Relaxed structures: Nb2GaC

In Nb2GaC, every Ga atom was replaced by Al or In. Each began in the structure of Nb2GaC, and the atoms and the lattice relaxed within its symmetry.

Nb2AlC (R3m), held on the lattice of Nb2GaC, relaxed in r2SCAN:
{"group": "R3m", "cell": {"a": 3.115, "c": 20.57}, "sites": [["Al", "3a", 0, 0, 0.4397], ["C", "3a", 0, 0, 0.6075], ["Nb", "3a", 0, 0, 0.0005], ["Nb", "3a", 0, 0, 0.2138]]}

Nb2AlC (R3m), held on the lattice of Nb2GaC, relaxed in PBEsol:
{"group": "R3m", "cell": {"a": 3.098, "c": 20.422}, "sites": [["Al", "3a", 0, 0, 0.5602], ["C", "3a", 0, 0, 0.3926], ["Nb", "3a", 0, 0, 0.7858], ["Nb", "3a", 0, 0, 0.9999]]}
